Tetragonal TaZnGa2 from first principles

TaZnGa2 was derived from TaZnAl2 (P4/mmm) by replacing Al by Ga.

We optimised the atoms and lattice with plane-wave r2SCAN in our DFT code, keeping the symmetry. For comparison we relaxed it with PBEsol (our DFT code).

Computing times, on virtual CPUs of a shared AMD EPYC server
Method | k-points | One run
r2SCAN (our DFT code) | 10×10×10 | 31 s on 1 CPU
PBEsol (our DFT code) | 10×10×10 | 25 s on 1 CPU
r2SCAN+rVV10 (VASP) | 10×10×10 | not given
MS1 (VASP) | 10×10×10 | not given
HSE06 (our DFT code) | 8×8×8 | 57 s on 2 CPUs
RPA@r2SCAN (VASP) | n/a | not given
One run is the wall time to compute the 4-atom cell from scratch, at fixed geometry with those k-points, plus any analysis of its bands, orbitals and charges, which differs between methods. The RPA's time for a cell covers about twenty starts of its program, on the primitive cell and several k-meshes, which count as one run.

The plasma energy is the unscreened one, from the bands' slopes on the Fermi surface, which was sampled on a fine grid of its own, and not on the k-mesh. It is not the plasmon's energy, which is shifted by transitions between bands. Among metals that have been measured, Drude fits to optical data mostly come within 10% of such values for simple and noble metals. They are up to about 40% lower for transition metals and their compounds, and lower still for strongly correlated ones. The mean over directions is a root mean square. Spin-orbit coupling can matter with Ta: in tests on metals with 5d elements, it lowered the plasma energy by 5% typically and 17% at most. The resistivity is only the part that phonons cause in a perfect, ordered crystal, by the Boltzmann equation with harmonic phonons and no thermal expansion. In tests, half of 74 compounds measured 1.1 to 2 times r2SCAN's value, or 1.2 to 2.1 times PBEsol's, in part from their defects. A quarter measured more, carbides often several times as much, and a few about a third less than was computed. Spin-orbit coupling is left out, and can matter with Ta: in tests with Ta, W, Re, Ir and Pt, leaving it out put the resistivity 4 to 36% low. The mean over directions is the inverse of the mean conductivity, and is near a polycrystal's value.

The crystal is tetragonal (P4/mmm). Its primitive cell in extended XYZ format, in Å:
4
Lattice="3.9803 0 0 0 3.9803 0 0 0 3.8568" pbc="T T T"
Ga 0 1.99 1.928
Ga 1.99 0 1.928
Zn 1.99 1.99 0
Ta 0 0 0

At 0 K, r2SCAN finds no imaginary vibration in a supercell of 144 atoms. The RPA's numerical error is about 5 meV per atom in a crystal with a clear gap and 15 in one without, or at times three times that, so it doesn't resolve smaller differences. In RPA@r2SCAN (VASP), at the r2SCAN geometry, this crystal's formation energy from the elements is −0.102 eV/atom.

Formation energy (eV/atom): r2SCAN gives −0.089, PBEsol gives −0.111
Volume per atom (Å³): r2SCAN gives 15.28, PBEsol gives 15.10
Resistivity from phonons at 300 K (mean over directions), in μΩ cm: r2SCAN gives 22.1, PBEsol gives 20.6
Drude plasma energy (mean over directions), in eV: r2SCAN gives 6.89, PBEsol gives 6.93

It has no band gap in r2SCAN. It has none in HSE06 either.